Relaxed structures: PbAs2S2Te2

In PbAs2S2Te2, every S atom was replaced by O or Se. Each began in the structure of PbAs2S2Te2, and the atoms and the lattice relaxed within its symmetry.

PbAs2S2Te2 (R-3m), relaxed in PBE+rVV10L (VASP):
{"group": "R-3m", "cell": {"a": 3.997, "c": 39.25}, "sites": [["As", "6c", 0, 0, 0.4187], ["Pb", "3a", 0, 0, 0], ["S", "6c", 0, 0, 0.2873], ["Te", "6c", 0, 0, 0.1263]]}

PbAs2S2Te2 (R-3m), relaxed in r2SCAN+rVV10 (our DFT code):
{"group": "R-3m", "cell": {"a": 3.977, "c": 39.564}, "sites": [["As", "6c", 0, 0, 0.4182], ["Pb", "3a", 0, 0, 0], ["S", "6c", 0, 0, 0.288], ["Te", "6c", 0, 0, 0.1249]]}

PbAs2S2Te2 (R-3m), relaxed in LDA (CP2K):
{"group": "R-3m", "cell": {"a": 3.933, "c": 38.479}, "sites": [["As", "6c", 0, 0, 0.418], ["Pb", "3a", 0, 0, 0], ["S", "6c", 0, 0, 0.288], ["Te", "6c", 0, 0, 0.1262]]}

PbAs2O2Te2 (R-3m), unstable to distortion according to a learned potential, relaxed in PBE+rVV10L (VASP):
{"group": "R-3m", "cell": {"a": 3.755, "c": 36.488}, "sites": [["As", "6c", 0, 0, 0.4068], ["O", "6c", 0, 0, 0.2936], ["Pb", "3a", 0, 0, 0], ["Te", "6c", 0, 0, 0.1197]]}

PbAs2O2Te2 (R-3m), unstable to distortion according to a learned potential, relaxed in r2SCAN+rVV10 (our DFT code):
{"group": "R-3m", "cell": {"a": 3.749, "c": 36.418}, "sites": [["As", "6c", 0, 0, 0.4065], ["O", "6c", 0, 0, 0.2939], ["Pb", "3a", 0, 0, 0], ["Te", "6c", 0, 0, 0.1186]]}

PbAs2Se2Te2 (R-3m), relaxed in PBE+rVV10L (VASP):
{"group": "R-3m", "cell": {"a": 4.078, "c": 39.784}, "sites": [["As", "6c", 0, 0, 0.4228], ["Pb", "3a", 0, 0, 0], ["Se", "6c", 0, 0, 0.2852], ["Te", "6c", 0, 0, 0.1291]]}

PbAs2Se2Te2 (R-3m), relaxed in r2SCAN+rVV10 (our DFT code):
{"group": "R-3m", "cell": {"a": 4.049, "c": 40.307}, "sites": [["As", "6c", 0, 0, 0.4216], ["Pb", "3a", 0, 0, 0], ["Se", "6c", 0, 0, 0.2862], ["Te", "6c", 0, 0, 0.1269]]}

PbAs2Se2Te2 (R-3m), relaxed in LDA (CP2K):
{"group": "R-3m", "cell": {"a": 4.011, "c": 39.022}, "sites": [["As", "6c", 0, 0, 0.4218], ["Pb", "3a", 0, 0, 0], ["Se", "6c", 0, 0, 0.2861], ["Te", "6c", 0, 0, 0.1288]]}

PbAs2Se2Te2 (R-3m), held on the lattice of PbAs2S2Te2, relaxed in rVV10 (our DFT code) (doubtful):
{"group": "R-3m", "cell": {"a": 4.067, "c": 39.567}, "sites": [["As", "6c", 0, 0, 0.4243], ["Pb", "3a", 0, 0, 0], ["Se", "6c", 0, 0, 0.2847], ["Te", "6c", 0, 0, 0.1313]]}

PbAs2Se2Te2 (R-3m), held on the lattice of PbAs2S2Te2, relaxed in PBE+rVV10L (VASP):
{"group": "R-3m", "cell": {"a": 3.997, "c": 39.249}, "sites": [["As", "6c", 0, 0, 0.4239], ["Pb", "3a", 0, 0, 0], ["Se", "6c", 0, 0, 0.2844], ["Te", "6c", 0, 0, 0.1312]]}

PbAs2Se2Te2 (R-3m), held on the lattice of PbAs2S2Te2, relaxed in r2SCAN+rVV10 (our DFT code):
{"group": "R-3m", "cell": {"a": 3.977, "c": 39.566}, "sites": [["As", "6c", 0, 0, 0.423], ["Pb", "3a", 0, 0, 0], ["Se", "6c", 0, 0, 0.2853], ["Te", "6c", 0, 0, 0.1294]]}
